Relaxed structures: Mo2C

Biaxial strain was applied to Mo2C in the (100) plane. Positive strain is tensile. The atoms and the rest of the lattice relaxed, so that the only stress is the imposed one.

Mo2C (Pbcn), relaxed in r2SCAN:
{"group": "Pbcn", "cell": {"a": 4.719, "b": 6.059, "c": 5.21}, "sites": [["C", "4c", 0, 0.378, 0.75], ["Mo", "8d", 0.2461, 0.1229, 0.5793]]}

Mo2C (Pbcn), relaxed in HISS:
{"group": "Pbcn", "cell": {"a": 4.656, "b": 6.007, "c": 5.161}, "sites": [["C", "4c", 0, 0.3791, 0.75], ["Mo", "8d", 0.2472, 0.1234, 0.579]]}

Mo2C (Pbcn), relaxed in HSE06:
{"group": "Pbcn", "cell": {"a": 4.68, "b": 6.023, "c": 5.179}, "sites": [["C", "4c", 0, 0.3785, 0.75], ["Mo", "8d", 0.2473, 0.1235, 0.5791]]}

Mo2C (Pbcn), +0.5% biaxial strain in the (100) plane, relaxed in r2SCAN:
{"group": "Pbcn", "cell": {"a": 4.697, "b": 6.089, "c": 5.236}, "sites": [["C", "4c", 0, 0.3781, 0.75], ["Mo", "8d", 0.2463, 0.1228, 0.5793]]}

Mo2C (Pbcn), +0.5% biaxial strain in the (100) plane, relaxed in PBEsol:
{"group": "Pbcn", "cell": {"a": 4.681, "b": 6.043, "c": 5.202}, "sites": [["C", "4c", 0, 0.3775, 0.75], ["Mo", "8d", 0.2465, 0.123, 0.5795]]}

Mo2C (Pbcn), +0.5% biaxial strain in the (100) plane, relaxed in HISS:
{"group": "Pbcn", "cell": {"a": 4.633, "b": 6.038, "c": 5.187}, "sites": [["C", "4c", 0, 0.3792, 0.75], ["Mo", "8d", 0.2473, 0.1233, 0.5791]]}

Mo2C (Pbcn), +0.5% biaxial strain in the (100) plane, relaxed in HSE06:
{"group": "Pbcn", "cell": {"a": 4.658, "b": 6.054, "c": 5.205}, "sites": [["C", "4c", 0, 0.3786, 0.75], ["Mo", "8d", 0.2473, 0.1234, 0.5791]]}

Mo2C (Pbcn), +1% biaxial strain in the (100) plane, relaxed in r2SCAN:
{"group": "Pbcn", "cell": {"a": 4.676, "b": 6.119, "c": 5.262}, "sites": [["C", "4c", 0, 0.3782, 0.75], ["Mo", "8d", 0.2464, 0.1228, 0.5793]]}

Mo2C (Pbcn), +1% biaxial strain in the (100) plane, relaxed in PBEsol:
{"group": "Pbcn", "cell": {"a": 4.659, "b": 6.073, "c": 5.228}, "sites": [["C", "4c", 0, 0.3775, 0.75], ["Mo", "8d", 0.2467, 0.1229, 0.5795]]}

Mo2C (Pbcn), +1% biaxial strain in the (100) plane, relaxed in HISS:
{"group": "Pbcn", "cell": {"a": 4.613, "b": 6.069, "c": 5.213}, "sites": [["C", "4c", 0, 0.3793, 0.75], ["Mo", "8d", 0.2474, 0.1233, 0.5791]]}

Mo2C (Pbcn), +1% biaxial strain in the (100) plane, relaxed in HSE06:
{"group": "Pbcn", "cell": {"a": 4.637, "b": 6.084, "c": 5.231}, "sites": [["C", "4c", 0, 0.3786, 0.75], ["Mo", "8d", 0.2474, 0.1233, 0.5791]]}

Mo2C (Pbcn), +1.5% biaxial strain in the (100) plane, relaxed in r2SCAN:
{"group": "Pbcn", "cell": {"a": 4.655, "b": 6.149, "c": 5.288}, "sites": [["C", "4c", 0, 0.3782, 0.75], ["Mo", "8d", 0.2465, 0.1227, 0.5793]]}

Mo2C (Pbcn), +1.5% biaxial strain in the (100) plane, relaxed in PBEsol:
{"group": "Pbcn", "cell": {"a": 4.638, "b": 6.103, "c": 5.254}, "sites": [["C", "4c", 0, 0.3775, 0.75], ["Mo", "8d", 0.2468, 0.1229, 0.5795]]}

Mo2C (Pbcn), +1.5% biaxial strain in the (100) plane, relaxed in HISS:
{"group": "Pbcn", "cell": {"a": 4.593, "b": 6.099, "c": 5.239}, "sites": [["C", "4c", 0, 0.3793, 0.75], ["Mo", "8d", 0.2475, 0.1232, 0.5791]]}

Mo2C (Pbcn), +1.5% biaxial strain in the (100) plane, relaxed in HSE06:
{"group": "Pbcn", "cell": {"a": 4.617, "b": 6.114, "c": 5.257}, "sites": [["C", "4c", 0, 0.3787, 0.75], ["Mo", "8d", 0.2475, 0.1232, 0.5791]]}

Mo2C (Pbcn), +1.5% biaxial strain in the (100) plane, other dimensions held, relaxed in r2SCAN:
{"group": "Pbcn", "cell": {"a": 4.72, "b": 6.149, "c": 5.288}, "sites": [["C", "4c", 0, 0.378, 0.75], ["Mo", "8d", 0.2478, 0.1233, 0.5793]]}

Mo2C (Pbcn), +1.5% biaxial strain in the (100) plane, other dimensions held, relaxed in PBEsol:
{"group": "Pbcn", "cell": {"a": 4.704, "b": 6.103, "c": 5.254}, "sites": [["C", "4c", 0, 0.3772, 0.75], ["Mo", "8d", 0.248, 0.1234, 0.5795]]}

Mo2C (Pbcn), +1.5% biaxial strain in the (100) plane, other dimensions held, relaxed in HISS:
{"group": "Pbcn", "cell": {"a": 4.655, "b": 6.099, "c": 5.239}, "sites": [["C", "4c", 0, 0.3791, 0.75], ["Mo", "8d", 0.2487, 0.1237, 0.5789]]}

Mo2C (Pbcn), +1.5% biaxial strain in the (100) plane, other dimensions held, relaxed in HSE06:
{"group": "Pbcn", "cell": {"a": 4.68, "b": 6.114, "c": 5.257}, "sites": [["C", "4c", 0, 0.3785, 0.75], ["Mo", "8d", 0.2488, 0.1237, 0.579]]}
